Relaxed structures: RhAl

In RhAl, every Al atom was replaced by Mg, Fe or In. Each began in the structure of RhAl, and the atoms and the lattice relaxed within its symmetry.

RhAl (Pm-3m), relaxed in PBE (VASP):
{"group": "Pm-3m", "cell": {"a": 3.001}, "sites": [["Al", "1a", 0, 0, 0], ["Rh", "1b", 0.5, 0.5, 0.5]]}

RhAl (Pm-3m), relaxed in RPBE (Quantum ESPRESSO):
{"group": "Pm-3m", "cell": {"a": 3.014}, "sites": [["Al", "1a", 0, 0, 0], ["Rh", "1b", 0.5, 0.5, 0.5]]}

RhMg (Pm-3m), relaxed in PBE (VASP):
{"group": "Pm-3m", "cell": {"a": 3.12}, "sites": [["Mg", "1a", 0, 0, 0], ["Rh", "1b", 0.5, 0.5, 0.5]]}

RhMg (Pm-3m), relaxed in RPBE (Quantum ESPRESSO):
{"group": "Pm-3m", "cell": {"a": 3.155}, "sites": [["Mg", "1a", 0, 0, 0], ["Rh", "1b", 0.5, 0.5, 0.5]]}

RhFe (Pm-3m), spin-polarized, relaxed in PBE (VASP):
{"group": "Pm-3m", "cell": {"a": 3.006}, "sites": [["Fe", "1a", 0, 0, 0], ["Rh", "1b", 0.5, 0.5, 0.5]]}

RhFe (Pm-3m), spin-polarized, relaxed in RPBE (Quantum ESPRESSO):
{"group": "Pm-3m", "cell": {"a": 3.043}, "sites": [["Fe", "1a", 0, 0, 0], ["Rh", "1b", 0.5, 0.5, 0.5]]}

RhIn (Pm-3m), relaxed in PBE (VASP):
{"group": "Pm-3m", "cell": {"a": 3.238}, "sites": [["In", "1a", 0, 0, 0], ["Rh", "1b", 0.5, 0.5, 0.5]]}

RhIn (Pm-3m), relaxed in RPBE (Quantum ESPRESSO):
{"group": "Pm-3m", "cell": {"a": 3.272}, "sites": [["In", "1a", 0, 0, 0], ["Rh", "1b", 0.5, 0.5, 0.5]]}

RhMg (Pm-3m), held on the lattice of RhAl, relaxed in PBE (VASP):
{"group": "Pm-3m", "cell": {"a": 3.001}, "sites": [["Mg", "1a", 0, 0, 0], ["Rh", "1b", 0.5, 0.5, 0.5]]}

RhMg (Pm-3m), held on the lattice of RhAl, relaxed in RPBE (Quantum ESPRESSO):
{"group": "Pm-3m", "cell": {"a": 3.014}, "sites": [["Mg", "1a", 0, 0, 0], ["Rh", "1b", 0.5, 0.5, 0.5]]}
